Ta5CoRu5Pt (Imm2)

Ta5CoRu5Pt was built from Nb5Ru6Pt (Immm) by replacing 16.7% of the Ru by Co in an ordered pattern, then replacing Nb by Ta.

We optimised the atoms and lattice with plane-wave r2SCAN, keeping the symmetry. For comparison we relaxed it with the hybrid HSE06, PBEsol and the machine-learned potential SevenNet-l3i5.

Computing times, on virtual CPUs of a shared AMD EPYC server
Method | k-points | One run
r2SCAN | 8×8×8 | 4 min on 1 CPU
PBEsol | 8×8×8 | 2.9 min on 1 CPU
r2SCAN+rVV10 | 8×8×8 | 1.8 min on 2 CPUs
HSE06 | 8×8×8 | 2.1 min on 16 CPUs
SevenNet-l3i5 | n/a | under 1 s on 1 CPU
One run is the wall time to compute the 12-atom cell from scratch, at fixed geometry with those k-points, plus any analysis of its bands, orbitals and charges, which differs between methods.

The properties listed below are for a state with no moment on Co. HSE06 tends to make a metal's bands too wide and its moments too large, so a GGA is often nearer to measurement. The density of states is a broadened average over interpolated bands, and can be 20% or more from the value at the Fermi level itself.

Orthorhombic, Imm2 (No. 44), with a = 4.275 Å, b = 12.783 Å, c = 6.685 Å
Ta 2a (0, 0, 0.019), 4d (0, 0.3585, 0.996), 4d (0, 0.3224, 0.502)
Co 2b (1/2, 0, 0.217)
Ru 2b (0, 1/2, 0.286), 4d (0, 0.1669, 0.769), 4d (0, 0.1729, 0.231)
Pt 2a (0, 0, 0.483)

At 0 K, SevenNet-l3i5 finds no imaginary vibration in a supercell of 48 atoms.

Method | Formation energy (eV/atom) | Volume per atom (Å³) | Bulk modulus (GPa) | Density of states within 0.4 eV of E_F (states/eV per atom)
r2SCAN | −0.374 | 15.22 | n/a | 0.71
HSE06 | −0.460 | 15.12 | n/a | 0.44
PBEsol | −0.340 | 15.00 | n/a | 0.78
SevenNet-l3i5 | −0.381 | 15.59 | 251 | n/a

It has no band gap in r2SCAN, and the states at the Fermi level are mainly Ta d and Ru d. It has none in HSE06 either.